Relaxed structures: Ta3CuAu2Zn6

In Ta3CuAu2Zn6, every Cu atom was replaced by Co, Pd or Ag. Each began in the structure of Ta3CuAu2Zn6, and the atoms and the lattice relaxed within its symmetry.

Ta3CuAu2Zn6 (Cmmm), relaxed in rMS-RPBEl (VASP):
{"group": "Cmmm", "cell": {"a": 4.01, "b": 11.957, "c": 7.61}, "sites": [["Au", "4j", 0, 0.1602, 0.5], ["Cu", "2c", 0, 0.5, 0.5], ["Ta", "2b", 0, 0.5, 0], ["Ta", "4i", 0, 0.1668, 0], ["Zn", "4k", 0, 0, 0.2594], ["Zn", "8n", 0, 0.3357, 0.2609]]}

Ta3CuAu2Zn6 (Cmmm), relaxed in LDA (SIESTA):
{"group": "Cmmm", "cell": {"a": 3.936, "b": 11.802, "c": 7.475}, "sites": [["Au", "4j", 0, 0.1598, 0.5], ["Cu", "2c", 0, 0.5, 0.5], ["Ta", "2b", 0, 0.5, 0], ["Ta", "4i", 0, 0.1668, 0], ["Zn", "4k", 0, 0, 0.2608], ["Zn", "8n", 0, 0.336, 0.2621]]}

Ta3CoAu2Zn6 (Cmmm), spin-polarized, not the ground state, relaxed in PBEsol (our DFT code):
{"group": "Cmmm", "cell": {"a": 3.985, "b": 11.921, "c": 7.479}, "sites": [["Au", "4j", 0, 0.1617, 0.5], ["Co", "2c", 0, 0.5, 0.5], ["Ta", "2b", 0, 0.5, 0], ["Ta", "4i", 0, 0.1679, 0], ["Zn", "4k", 0, 0, 0.2646], ["Zn", "8n", 0, 0.3384, 0.2643]]}

Ta3CoAu2Zn6 (Cmmm), spin-polarized, not the ground state, relaxed in r2SCAN+rVV10 (our DFT code):
{"group": "Cmmm", "cell": {"a": 4.02, "b": 12.069, "c": 7.406}, "sites": [["Au", "4j", 0, 0.1628, 0.5], ["Co", "2c", 0, 0.5, 0.5], ["Ta", "2b", 0, 0.5, 0], ["Ta", "4i", 0, 0.1673, 0], ["Zn", "4k", 0, 0, 0.2652], ["Zn", "8n", 0, 0.3377, 0.2641]]}

Ta3PdAu2Zn6 (Cmmm), relaxed in PBEsol (our DFT code):
{"group": "Cmmm", "cell": {"a": 4.021, "b": 12.042, "c": 7.516}, "sites": [["Au", "4j", 0, 0.1654, 0.5], ["Pd", "2c", 0, 0.5, 0.5], ["Ta", "2b", 0, 0.5, 0], ["Ta", "4i", 0, 0.1671, 0], ["Zn", "4k", 0, 0, 0.2608], ["Zn", "8n", 0, 0.3355, 0.2594]]}

Ta3PdAu2Zn6 (Cmmm), relaxed in r2SCAN+rVV10 (our DFT code):
{"group": "Cmmm", "cell": {"a": 4.038, "b": 12.081, "c": 7.497}, "sites": [["Au", "4j", 0, 0.1652, 0.5], ["Pd", "2c", 0, 0.5, 0.5], ["Ta", "2b", 0, 0.5, 0], ["Ta", "4i", 0, 0.1671, 0], ["Zn", "4k", 0, 0, 0.2615], ["Zn", "8n", 0, 0.3355, 0.2601]]}

Ta3AgAu2Zn6 (Cmmm), relaxed in PBEsol (our DFT code):
{"group": "Cmmm", "cell": {"a": 4.034, "b": 12.055, "c": 7.589}, "sites": [["Ag", "2c", 0, 0.5, 0.5], ["Au", "4j", 0, 0.1649, 0.5], ["Ta", "2b", 0, 0.5, 0], ["Ta", "4i", 0, 0.1665, 0], ["Zn", "4k", 0, 0, 0.2559], ["Zn", "8n", 0, 0.3331, 0.2565]]}

Ta3AgAu2Zn6 (Cmmm), relaxed in r2SCAN+rVV10 (our DFT code):
{"group": "Cmmm", "cell": {"a": 4.047, "b": 12.101, "c": 7.578}, "sites": [["Ag", "2c", 0, 0.5, 0.5], ["Au", "4j", 0, 0.1647, 0.5], ["Ta", "2b", 0, 0.5, 0], ["Ta", "4i", 0, 0.1664, 0], ["Zn", "4k", 0, 0, 0.2564], ["Zn", "8n", 0, 0.333, 0.2571]]}

Ta3AgAu2Zn6 (Cmmm), relaxed in rMS-RPBEl (VASP):
{"group": "Cmmm", "cell": {"a": 4.049, "b": 12.137, "c": 7.643}, "sites": [["Ag", "2c", 0, 0.5, 0.5], ["Au", "4j", 0, 0.1653, 0.5], ["Ta", "2b", 0, 0.5, 0], ["Ta", "4i", 0, 0.1665, 0], ["Zn", "4k", 0, 0, 0.2565], ["Zn", "8n", 0, 0.3331, 0.2573]]}

Ta3AgAu2Zn6 (Cmmm), relaxed in HSE06 (our DFT code):
{"group": "Cmmm", "cell": {"a": 4.073, "b": 12.148, "c": 7.741}, "sites": [["Ag", "2c", 0, 0.5, 0.5], ["Au", "4j", 0, 0.1653, 0.5], ["Ta", "2b", 0, 0.5, 0], ["Ta", "4i", 0, 0.1664, 0], ["Zn", "4k", 0, 0, 0.2553], ["Zn", "8n", 0, 0.3329, 0.2558]]}

Ta3AgAu2Zn6 (Cmmm), relaxed in LDA (SIESTA):
{"group": "Cmmm", "cell": {"a": 3.979, "b": 11.909, "c": 7.543}, "sites": [["Ag", "2c", 0, 0.5, 0.5], ["Au", "4j", 0, 0.1647, 0.5], ["Ta", "2b", 0, 0.5, 0], ["Ta", "4i", 0, 0.1665, 0], ["Zn", "4k", 0, 0, 0.2557], ["Zn", "8n", 0, 0.3333, 0.2564]]}
